Relaxed structures: Cd5Hg2Te7

Biaxial strain was applied to Cd5Hg2Te7 in the (0001) plane. Positive strain is tensile. Indices refer to the conventional cell of the ordered crystal (R3m). On the cubic axes of the simpler crystal in which Cd and Hg aren't told apart, (0001) is of the type {111}. The atoms and the rest of the lattice relaxed, so that the only stress is the imposed one.

Cd5Hg2Te7 (R3m), relaxed in r2SCAN (VASP):
{"group": "R3m", "cell": {"a": 4.644, "c": 79.485}, "sites": [["Cd", "3a", 0, 0, 0.1429], ["Cd", "3a", 0, 0, 0.2858], ["Cd", "3a", 0, 0, 0.4286], ["Cd", "3a", 0, 0, 0.7144], ["Cd", "3a", 0, 0, 0.8572], ["Hg", "3a", 0, 0, 0], ["Hg", "3a", 0, 0, 0.5714], ["Te", "3a", 0, 0, 0.1071], ["Te", "3a", 0, 0, 0.25], ["Te", "3a", 0, 0, 0.3929], ["Te", "3a", 0, 0, 0.5356], ["Te", "3a", 0, 0, 0.6787], ["Te", "3a", 0, 0, 0.8214], ["Te", "3a", 0, 0, 0.9642]]}

Cd5Hg2Te7 (R3m), relaxed in PBEsol (VASP):
{"group": "R3m", "cell": {"a": 4.6, "c": 78.693}, "sites": [["Cd", "3a", 0, 0, 0.1429], ["Cd", "3a", 0, 0, 0.2856], ["Cd", "3a", 0, 0, 0.5714], ["Cd", "3a", 0, 0, 0.7142], ["Cd", "3a", 0, 0, 0.8572], ["Hg", "3a", 0, 0, 0.4286], ["Hg", "3a", 0, 0, 0], ["Te", "3a", 0, 0, 0.0358], ["Te", "3a", 0, 0, 0.1787], ["Te", "3a", 0, 0, 0.3213], ["Te", "3a", 0, 0, 0.4644], ["Te", "3a", 0, 0, 0.6071], ["Te", "3a", 0, 0, 0.75], ["Te", "3a", 0, 0, 0.8929]]}

Cd5Hg2Te7 (R3m), -1.5% biaxial strain in the (0001) plane, relaxed in r2SCAN (VASP):
{"group": "R3m", "cell": {"a": 4.575, "c": 80.467}, "sites": [["Cd", "3a", 0, 0, 0.1431], ["Cd", "3a", 0, 0, 0.2859], ["Cd", "3a", 0, 0, 0.5717], ["Cd", "3a", 0, 0, 0.7145], ["Cd", "3a", 0, 0, 0.8574], ["Hg", "3a", 0, 0, 0.0003], ["Hg", "3a", 0, 0, 0.4289], ["Te", "3a", 0, 0, 0.0355], ["Te", "3a", 0, 0, 0.1784], ["Te", "3a", 0, 0, 0.3211], ["Te", "3a", 0, 0, 0.4642], ["Te", "3a", 0, 0, 0.6069], ["Te", "3a", 0, 0, 0.7497], ["Te", "3a", 0, 0, 0.8926]]}

Cd5Hg2Te7 (R3m), -1.5% biaxial strain in the (0001) plane, relaxed in PBEsol (VASP):
{"group": "R3m", "cell": {"a": 4.531, "c": 79.677}, "sites": [["Cd", "3a", 0, 0, 0.1426], ["Cd", "3a", 0, 0, 0.2855], ["Cd", "3a", 0, 0, 0.4284], ["Cd", "3a", 0, 0, 0.7141], ["Cd", "3a", 0, 0, 0.8569], ["Hg", "3a", 0, 0, 0.5711], ["Hg", "3a", 0, 0, 0.9997], ["Te", "3a", 0, 0, 0.1074], ["Te", "3a", 0, 0, 0.2503], ["Te", "3a", 0, 0, 0.3931], ["Te", "3a", 0, 0, 0.5358], ["Te", "3a", 0, 0, 0.6789], ["Te", "3a", 0, 0, 0.8216], ["Te", "3a", 0, 0, 0.9645]]}

Cd5Hg2Te7 (R3m), +1.5% biaxial strain in the (0001) plane, relaxed in r2SCAN (VASP):
{"group": "R3m", "cell": {"a": 4.714, "c": 78.538}, "sites": [["Cd", "3a", 0, 0, 0.1426], ["Cd", "3a", 0, 0, 0.2854], ["Cd", "3a", 0, 0, 0.5712], ["Cd", "3a", 0, 0, 0.7139], ["Cd", "3a", 0, 0, 0.8569], ["Hg", "3a", 0, 0, 0.4283], ["Hg", "3a", 0, 0, 0.9997], ["Te", "3a", 0, 0, 0.0361], ["Te", "3a", 0, 0, 0.1789], ["Te", "3a", 0, 0, 0.3216], ["Te", "3a", 0, 0, 0.4647], ["Te", "3a", 0, 0, 0.6074], ["Te", "3a", 0, 0, 0.7502], ["Te", "3a", 0, 0, 0.8931]]}

Cd5Hg2Te7 (R3m), +1.5% biaxial strain in the (0001) plane, relaxed in PBEsol (VASP):
{"group": "R3m", "cell": {"a": 4.669, "c": 77.713}, "sites": [["Cd", "3a", 0, 0, 0.1426], ["Cd", "3a", 0, 0, 0.2853], ["Cd", "3a", 0, 0, 0.5712], ["Cd", "3a", 0, 0, 0.7139], ["Cd", "3a", 0, 0, 0.8569], ["Hg", "3a", 0, 0, 0.4283], ["Hg", "3a", 0, 0, 0.9997], ["Te", "3a", 0, 0, 0.0361], ["Te", "3a", 0, 0, 0.1789], ["Te", "3a", 0, 0, 0.3216], ["Te", "3a", 0, 0, 0.4647], ["Te", "3a", 0, 0, 0.6074], ["Te", "3a", 0, 0, 0.7502], ["Te", "3a", 0, 0, 0.8932]]}

Cd5Hg2Te7 (R3m), +3% biaxial strain in the (0001) plane, relaxed in r2SCAN (VASP):
{"group": "R3m", "cell": {"a": 4.784, "c": 77.626}, "sites": [["Cd", "3a", 0, 0, 0.1424], ["Cd", "3a", 0, 0, 0.2851], ["Cd", "3a", 0, 0, 0.5709], ["Cd", "3a", 0, 0, 0.7137], ["Cd", "3a", 0, 0, 0.8567], ["Hg", "3a", 0, 0, 0.4281], ["Hg", "3a", 0, 0, 0.9994], ["Te", "3a", 0, 0, 0.0363], ["Te", "3a", 0, 0, 0.1791], ["Te", "3a", 0, 0, 0.3218], ["Te", "3a", 0, 0, 0.4649], ["Te", "3a", 0, 0, 0.6076], ["Te", "3a", 0, 0, 0.7504], ["Te", "3a", 0, 0, 0.8934]]}

Cd5Hg2Te7 (R3m), +3% biaxial strain in the (0001) plane, relaxed in PBEsol (VASP):
{"group": "R3m", "cell": {"a": 4.738, "c": 76.791}, "sites": [["Cd", "3a", 0, 0, 0.1424], ["Cd", "3a", 0, 0, 0.2851], ["Cd", "3a", 0, 0, 0.5709], ["Cd", "3a", 0, 0, 0.7137], ["Cd", "3a", 0, 0, 0.8567], ["Hg", "3a", 0, 0, 0.428], ["Hg", "3a", 0, 0, 0.9994], ["Te", "3a", 0, 0, 0.0363], ["Te", "3a", 0, 0, 0.1792], ["Te", "3a", 0, 0, 0.3218], ["Te", "3a", 0, 0, 0.465], ["Te", "3a", 0, 0, 0.6077], ["Te", "3a", 0, 0, 0.7504], ["Te", "3a", 0, 0, 0.8934]]}

Cd5Hg2Te7 (R3m), +3% biaxial strain in the (0001) plane, other dimensions held, relaxed in r2SCAN (VASP):
{"group": "R3m", "cell": {"a": 4.784, "c": 79.482}, "sites": [["Cd", "3a", 0, 0, 0.1426], ["Cd", "3a", 0, 0, 0.2854], ["Cd", "3a", 0, 0, 0.5712], ["Cd", "3a", 0, 0, 0.714], ["Cd", "3a", 0, 0, 0.8569], ["Hg", "3a", 0, 0, 0.4284], ["Hg", "3a", 0, 0, 0.9997], ["Te", "3a", 0, 0, 0.0361], ["Te", "3a", 0, 0, 0.1789], ["Te", "3a", 0, 0, 0.3216], ["Te", "3a", 0, 0, 0.4647], ["Te", "3a", 0, 0, 0.6074], ["Te", "3a", 0, 0, 0.7502], ["Te", "3a", 0, 0, 0.8931]]}

Cd5Hg2Te7 (R3m), +3% biaxial strain in the (0001) plane, other dimensions held, relaxed in PBEsol (VASP):
{"group": "R3m", "cell": {"a": 4.738, "c": 78.693}, "sites": [["Cd", "3a", 0, 0, 0.1426], ["Cd", "3a", 0, 0, 0.2854], ["Cd", "3a", 0, 0, 0.5712], ["Cd", "3a", 0, 0, 0.714], ["Cd", "3a", 0, 0, 0.8569], ["Hg", "3a", 0, 0, 0.4283], ["Hg", "3a", 0, 0, 0.9997], ["Te", "3a", 0, 0, 0.036], ["Te", "3a", 0, 0, 0.1789], ["Te", "3a", 0, 0, 0.3216], ["Te", "3a", 0, 0, 0.4647], ["Te", "3a", 0, 0, 0.6074], ["Te", "3a", 0, 0, 0.7502], ["Te", "3a", 0, 0, 0.8932]]}
